Relaxed structures: Ti4VCN4

Biaxial strain was applied to Ti4VCN4 in the (0001) plane. Positive strain is tensile. The atoms and the rest of the lattice relaxed, so that the only stress is the imposed one.

Ti4VCN4 (R3m), -0.75% biaxial strain in the (0001) plane, relaxed in PBE (VASP):
{"group": "R3m", "cell": {"a": 2.977, "c": 36.854}, "sites": [["C", "3a", 0, 0, 0.4992], ["N", "3a", 0, 0, 0.0978], ["N", "3a", 0, 0, 0.3011], ["N", "3a", 0, 0, 0.7008], ["N", "3a", 0, 0, 0.901], ["Ti", "3a", 0, 0, 0.0015], ["Ti", "3a", 0, 0, 0.1997], ["Ti", "3a", 0, 0, 0.6007], ["Ti", "3a", 0, 0, 0.799], ["V", "3a", 0, 0, 0.3993]]}

Ti4VCN4 (R3m), +0.75% biaxial strain in the (0001) plane, relaxed in PBE (VASP):
{"group": "R3m", "cell": {"a": 3.022, "c": 36.489}, "sites": [["C", "3a", 0, 0, 0.4991], ["N", "3a", 0, 0, 0.0978], ["N", "3a", 0, 0, 0.3012], ["N", "3a", 0, 0, 0.7007], ["N", "3a", 0, 0, 0.9011], ["Ti", "3a", 0, 0, 0.0017], ["Ti", "3a", 0, 0, 0.1997], ["Ti", "3a", 0, 0, 0.6007], ["Ti", "3a", 0, 0, 0.7989], ["V", "3a", 0, 0, 0.3992]]}

Ti4VCN4 (R3m), +1.5% biaxial strain in the (0001) plane, relaxed in PBE (VASP):
{"group": "R3m", "cell": {"a": 3.045, "c": 36.312}, "sites": [["C", "3a", 0, 0, 0.5009], ["N", "3a", 0, 0, 0.0989], ["N", "3a", 0, 0, 0.2993], ["N", "3a", 0, 0, 0.6988], ["N", "3a", 0, 0, 0.9023], ["Ti", "3a", 0, 0, 0.2012], ["Ti", "3a", 0, 0, 0.3994], ["Ti", "3a", 0, 0, 0.8002], ["Ti", "3a", 0, 0, 0.9982], ["V", "3a", 0, 0, 0.6009]]}

Ti4VCN4 (R3m), +1.5% biaxial strain in the (0001) plane, other dimensions held, relaxed in PBE (VASP):
{"group": "R3m", "cell": {"a": 3.045, "c": 36.669}, "sites": [["C", "3a", 0, 0, 0.5009], ["N", "3a", 0, 0, 0.0989], ["N", "3a", 0, 0, 0.2993], ["N", "3a", 0, 0, 0.6988], ["N", "3a", 0, 0, 0.9023], ["Ti", "3a", 0, 0, 0.2011], ["Ti", "3a", 0, 0, 0.3993], ["Ti", "3a", 0, 0, 0.8003], ["Ti", "3a", 0, 0, 0.9983], ["V", "3a", 0, 0, 0.6008]]}
